Relaxed structures: MoNiCuAl

Biaxial strain was applied to MoNiCuAl in the (100) plane. Positive strain is tensile. The atoms and the rest of the lattice relaxed, so that the only stress is the imposed one.

MoNiCuAl (P4mm), relaxed in AM05 (VASP):
{"group": "P4mm", "cell": {"a": 2.7, "c": 6.873}, "sites": [["Al", "1a", 0, 0, 0.4907], ["Cu", "1b", 0.5, 0.5, 0.7324], ["Mo", "1a", 0, 0, 0.0077], ["Ni", "1b", 0.5, 0.5, 0.2692]]}

MoNiCuAl (P4mm), -2% biaxial strain in the (100) plane, relaxed in PBEsol (GPAW):
{"group": "Pmm2", "cell": {"a": 2.654, "b": 2.772, "c": 6.741}, "sites": [["Al", "1a", 0, 0, 0.5088], ["Cu", "1d", 0.5, 0.5, 0.2691], ["Mo", "1a", 0, 0, 0.9927], ["Ni", "1d", 0.5, 0.5, 0.7294]]}

MoNiCuAl (P4mm), -1% biaxial strain in the (100) plane, relaxed in PBEsol (GPAW):
{"group": "Pmm2", "cell": {"a": 2.681, "b": 2.737, "c": 6.809}, "sites": [["Al", "1a", 0, 0, 0.509], ["Cu", "1d", 0.5, 0.5, 0.2683], ["Mo", "1a", 0, 0, 0.9926], ["Ni", "1d", 0.5, 0.5, 0.7301]]}

MoNiCuAl (P4mm), +1% biaxial strain in the (100) plane, relaxed in PBEsol (GPAW):
{"group": "Pmm2", "cell": {"a": 2.683, "b": 2.735, "c": 6.947}, "sites": [["Al", "1a", 0, 0, 0.49], ["Cu", "1d", 0.5, 0.5, 0.7334], ["Mo", "1a", 0, 0, 0.0083], ["Ni", "1d", 0.5, 0.5, 0.2683]]}

MoNiCuAl (P4mm), +2% biaxial strain in the (100) plane, relaxed in PBEsol (GPAW):
{"group": "Pmm2", "cell": {"a": 2.66, "b": 2.762, "c": 7.016}, "sites": [["Al", "1a", 0, 0, 0.4892], ["Cu", "1d", 0.5, 0.5, 0.7344], ["Mo", "1a", 0, 0, 0.009], ["Ni", "1d", 0.5, 0.5, 0.2674]]}

MoNiCuAl (P4mm), +2% biaxial strain in the (100) plane, other dimensions held, relaxed in PBEsol (GPAW):
{"group": "Pmm2", "cell": {"a": 2.708, "b": 2.762, "c": 7.016}, "sites": [["Al", "1a", 0, 0, 0.4889], ["Cu", "1d", 0.5, 0.5, 0.7348], ["Mo", "1a", 0, 0, 0.0091], ["Ni", "1d", 0.5, 0.5, 0.2671]]}
